Relaxed structures: KSrBrI2

One point defect at a time was put into KSrBrI2: K-on-Sr antisite; I vacancy; Sr-on-I antisite. The perfect cell has 30 atoms. Its lattice was held, and the atoms relaxed.

KSrBrI2 (Cmcm), relaxed in r2SCAN:
{"group": "Cmcm", "cell": {"a": 4.744, "b": 15.42, "c": 11.234}, "sites": [["Br", "4c", 0, 0.0774, 0.75], ["I", "8f", 0, 0.3588, 0.561], ["K", "4c", 0, 0.2706, 0.25], ["Sr", "4a", 0, 0, 0]]}

A neutral K-on-Sr antisite in KSrBrI2 (Cmcm), 30-atom cell, spin-polarized, relaxed in r2SCAN:
{"group": "C2/m", "cell": {"a": 15.42, "b": 14.233, "c": 11.234, "beta": 90.0}, "sites": [["Br", "4i", 0.0824, 0, 0.7412], ["Br", "8j", 0.0771, 0.3321, 0.7498], ["I", "4i", 0.1412, 0.5, 0.0621], ["I", "4i", 0.1416, 0.5, 0.4422], ["I", "8j", 0.1404, 0.1676, 0.4318], ["I", "8j", 0.1518, 0.1793, 0.0641], ["K", "2a", 0, 0, 0], ["K", "4i", 0.2281, 0.5, 0.7532], ["K", "8j", 0.228, 0.1636, 0.7432], ["Sr", "2c", 0, 0, 0.5], ["Sr", "4g", 0, 0.3345, 0], ["Sr", "4h", 0, 0.3334, 0.5]]}

A neutral K-on-Sr antisite in KSrBrI2 (Cmcm), 30-atom cell, spin-polarized, relaxed in PBEsol:
{"group": "C2/m", "cell": {"a": 15.179, "b": 14.038, "c": 11.078, "beta": 90.0}, "sites": [["Br", "4i", 0.083, 0, 0.7413], ["Br", "8j", 0.0775, 0.3317, 0.7498], ["I", "4i", 0.1418, 0.5, 0.0623], ["I", "4i", 0.1426, 0.5, 0.4432], ["I", "8j", 0.1411, 0.1675, 0.4309], ["I", "8j", 0.1535, 0.1802, 0.0636], ["K", "2a", 0, 0, 0], ["K", "4i", 0.2282, 0.5, 0.7541], ["K", "8j", 0.2284, 0.1636, 0.7427], ["Sr", "2c", 0, 0, 0.5], ["Sr", "4g", 0, 0.3342, 0], ["Sr", "4h", 0, 0.3333, 0.5]]}

A neutral I vacancy in KSrBrI2 (Cmcm), 30-atom cell, spin-polarized, relaxed in r2SCAN:
29
Lattice="7.1165 7.71 0 -7.1165 7.71 0 0 0 11.2342" pbc="T T T"
Sr 2.372 7.703 0.004
I -4.744 9.874 0.697
I -0.011 9.871 0.687
I 4.755 9.871 0.687
K 2.372 11.797 2.725
K -0.014 4.192 2.836
Br -2.44 6.487 2.804
Br 2.372 6.534 2.82
K -2.358 11.902 2.836
Br 0.068 14.197 2.804
I -4.744 10.008 4.929
I -0.017 9.894 4.967
I 4.761 9.894 4.967
Sr -6.979 7.685 5.63
Sr -2.51 7.685 5.63
Sr 2.372 7.722 5.63
I -0.048 5.579 6.322
I 4.793 5.579 6.322
Br 0.028 1.201 8.431
K -2.325 3.512 8.423
K 2.372 3.558 8.428
Br -2.4 8.911 8.431
Br 2.372 8.92 8.44
K -0.047 11.222 8.423
I -4.744 5.537 10.368
I 0 5.528 10.566
I 4.744 5.528 10.566
Sr -7.1 7.694 11.229
Sr -2.388 7.694 11.229

A neutral I vacancy in KSrBrI2 (Cmcm), 30-atom cell, spin-polarized, relaxed in PBEsol:
29
Lattice="7.019 7.5895 0 -7.019 7.5895 0 0 0 11.0783" pbc="T T T"
Sr -7.005 7.575 0.003
Sr -2.353 7.575 0.003
I -4.679 9.737 0.686
I -0.01 9.734 0.672
I 4.689 9.734 0.672
K 2.34 11.615 2.704
K -0.011 4.12 2.789
Br -2.402 6.382 2.775
Br 2.34 6.426 2.773
K -2.329 11.71 2.789
Br 0.063 13.972 2.775
I -0.02 9.746 4.893
I 4.699 9.746 4.893
I -4.679 9.837 4.868
Sr 2.34 7.601 5.545
Sr -6.913 7.567 5.555
Sr -2.446 7.567 5.555
I -0.035 5.47 6.226
I 4.714 5.47 6.226
Br 0.023 1.181 8.316
K -2.302 3.476 8.296
K 2.34 3.5 8.315
Br -2.363 8.771 8.316
Br 2.34 8.793 8.313
K -0.038 11.065 8.296
I -4.679 5.438 10.259
I 0 5.428 10.418
I 4.68 5.428 10.418
Sr 2.34 7.587 11.074

A neutral Sr-on-I antisite in KSrBrI2 (Cmcm), 30-atom cell, spin-polarized, relaxed in r2SCAN:
30
Lattice="7.1165 7.71 0 -7.1165 7.71 0 0 0 11.2342" pbc="T T T"
I -4.744 9.884 0.638
I -0.1 9.969 0.735
I 4.844 9.969 0.735
K 2.372 12.061 2.452
Br -2.274 6.513 2.721
Br -0.098 14.223 2.721
Br 2.372 6.689 2.763
K 0.1 4.205 2.872
K -2.472 11.915 2.872
I -4.744 9.836 4.884
I 0.031 9.965 5.008
I 4.714 9.965 5.008
Sr 2.372 7.735 5.605
Sr -2.494 7.482 5.651
Sr 0.122 15.191 5.651
I 0.142 5.538 6.29
I 4.602 5.538 6.29
Sr 2.372 11.98 6.525
K 2.372 3.541 8.315
Br 0.091 1.162 8.402
Br -2.464 8.872 8.402
Br 2.372 9.315 8.388
K -1.858 3.618 8.704
K -0.514 11.328 8.704
I -4.744 5.522 10.298
I 0.141 5.677 10.571
I 4.603 5.677 10.571
Sr -7.1 7.701 11.182
Sr -2.389 7.701 11.182
Sr 2.372 7.946 11.227

A neutral Sr-on-I antisite in KSrBrI2 (Cmcm), 30-atom cell, spin-polarized, relaxed in PBEsol:
30
Lattice="7.019 7.5895 0 -7.019 7.5895 0 0 0 11.0783" pbc="T T T"
Sr 2.34 7.794 0.005
I -4.679 9.723 0.62
I -0.126 9.767 0.763
I 4.805 9.767 0.763
K 2.34 11.745 2.391
Br -2.32 6.365 2.671
Br -0.019 13.954 2.671
K 0.098 4.181 2.797
Br 2.34 6.621 2.773
K -2.437 11.771 2.797
I -4.679 9.837 4.804
I 0.045 9.853 4.98
I 4.634 9.853 4.98
Sr -6.926 7.538 5.451
Sr -2.432 7.538 5.451
Sr 2.34 7.602 5.601
I 0.017 5.471 6.237
I 4.662 5.471 6.237
Sr 2.34 11.925 6.449
K 2.34 3.522 8.217
Br 0.153 1.082 8.252
Br -2.493 8.671 8.252
Br 2.34 9.184 8.295
K -1.83 3.447 8.638
K -0.509 11.037 8.638
I -4.679 5.367 10.077
I 0.134 5.546 10.439
I 4.546 5.546 10.439
Sr -2.375 7.549 11.012
Sr 0.036 15.138 11.012
